Relaxed structures: NaBiSSe

Films of NaBiSSe with (11-20) faces were cut to different thicknesses. Each has the bulk's composition, and bare surfaces. The in-plane lattice was held at the bulk's, and all atoms relaxed.

The (11-20) surface of NaBiSSe (R3m), 4.1 Å film, relaxed in PBEsol (VASP):
8
Lattice="7.2699 0 0 -2.2993 6.6977 0 0 0 15.0436" pbc="T T F"
Se 3.834 5.13 6.502
Na 3.581 0.055 6.736
Bi -1.107 3.292 6.715
S 1.148 1.57 6.754
Na 2.431 3.404 8.308
S -0.002 4.919 8.29
Bi -2.257 6.641 8.328
Se 4.984 1.781 8.542

The (11-20) surface of NaBiSSe (R3m), 6.1 Å film, relaxed in PBEsol (VASP):
12
Lattice="7.2699 0 0 -2.2993 6.6977 0 0 0 17.0872" pbc="T T F"
Se 3.733 5.129 6.467
S 1.177 1.803 6.601
Bi -0.866 3.207 6.599
Na 1.234 6.671 6.579
Se 4.966 1.771 8.544
Na 2.483 3.467 8.544
S -0.065 4.867 8.544
Bi 4.801 6.508 8.544
S 1.177 1.803 10.487
Bi -0.866 3.207 10.488
Na 1.234 6.671 10.508
Se 3.733 5.129 10.62

The (11-20) surface of NaBiSSe (R3m), 8.2 Å film, relaxed in PBEsol (VASP):
16
Lattice="7.2699 0 0 -2.2993 6.6977 0 0 0 19.1307" pbc="T T F"
Se 3.844 5.087 6.408
Na 3.538 0.004 6.55
S 1.161 1.654 6.599
Bi -1.072 3.328 6.67
Bi -2.253 6.686 8.249
Na 2.443 3.391 8.32
S 0.019 4.935 8.332
Se 4.933 1.706 8.416
Se 3.784 5.055 10.715
Na 3.592 0.042 10.811
S 1.168 1.587 10.799
Bi -1.104 3.337 10.882
S 0.012 5.003 12.532
Bi -2.222 6.677 12.461
Na 2.389 3.353 12.581
Se 4.993 1.738 12.723
